Relaxed structures: Ca

A uniaxial stress strained pure Ca along [111]. Positive strain is tensile. The atoms and the rest of the lattice relaxed, so that the only stress is the imposed one.

Ca (Fm-3m), relaxed in r2SCAN (our DFT code):
{"group": "Fm-3m", "cell": {"a": 5.567}, "sites": [["Ca", "4a", 0, 0, 0]]}

Ca (Fm-3m), -1.5% uniaxial strain along [111], relaxed in r2SCAN (our DFT code):
{"group": "R-3m", "cell": {"a": 3.945, "c": 9.497}, "sites": [["Ca", "3a", 0, 0, 0]]}

Ca (Fm-3m), -1.5% uniaxial strain along [111], relaxed in PBEsol (our DFT code):
{"group": "R-3m", "cell": {"a": 3.868, "c": 9.305}, "sites": [["Ca", "3a", 0, 0, 0]]}

Ca (Fm-3m), -1.5% uniaxial strain along [111], relaxed in LDA (VASP):
{"group": "R-3m", "cell": {"a": 3.784, "c": 9.101}, "sites": [["Ca", "3a", 0, 0, 0]]}

Ca (Fm-3m), +1.5% uniaxial strain along [111], relaxed in r2SCAN (our DFT code):
{"group": "R-3m", "cell": {"a": 3.928, "c": 9.787}, "sites": [["Ca", "3a", 0, 0, 0]]}

Ca (Fm-3m), +1.5% uniaxial strain along [111], relaxed in PBEsol (our DFT code):
{"group": "R-3m", "cell": {"a": 3.847, "c": 9.589}, "sites": [["Ca", "3a", 0, 0, 0]]}

Ca (Fm-3m), +1.5% uniaxial strain along [111], relaxed in LDA (VASP):
{"group": "R-3m", "cell": {"a": 3.761, "c": 9.379}, "sites": [["Ca", "3a", 0, 0, 0]]}

Ca (Fm-3m), +3% uniaxial strain along [111], relaxed in r2SCAN (our DFT code):
{"group": "R-3m", "cell": {"a": 3.922, "c": 9.931}, "sites": [["Ca", "3a", 0, 0, 0]]}

Ca (Fm-3m), +3% uniaxial strain along [111], relaxed in PBEsol (our DFT code):
{"group": "R-3m", "cell": {"a": 3.84, "c": 9.73}, "sites": [["Ca", "3a", 0, 0, 0]]}

Ca (Fm-3m), +3% uniaxial strain along [111], relaxed in LDA (VASP):
{"group": "R-3m", "cell": {"a": 3.753, "c": 9.517}, "sites": [["Ca", "3a", 0, 0, 0]]}

Ca (Fm-3m), +3% uniaxial strain along [111], relaxed in OFR2 (VASP):
{"group": "R-3m", "cell": {"a": 3.866, "c": 9.789}, "sites": [["Ca", "3a", 0, 0, 0]]}

Ca (Fm-3m), +3% uniaxial strain along [111], other dimensions held, relaxed in r2SCAN (our DFT code):
{"group": "R-3m", "cell": {"a": 3.936, "c": 9.931}, "sites": [["Ca", "3a", 0, 0, 0]]}

Ca (Fm-3m), +3% uniaxial strain along [111], other dimensions held, relaxed in PBEsol (our DFT code):
{"group": "R-3m", "cell": {"a": 3.857, "c": 9.73}, "sites": [["Ca", "3a", 0, 0, 0]]}

Ca (Fm-3m), +3% uniaxial strain along [111], other dimensions held, relaxed in LDA (VASP):
{"group": "R-3m", "cell": {"a": 3.772, "c": 9.517}, "sites": [["Ca", "3a", 0, 0, 0]]}
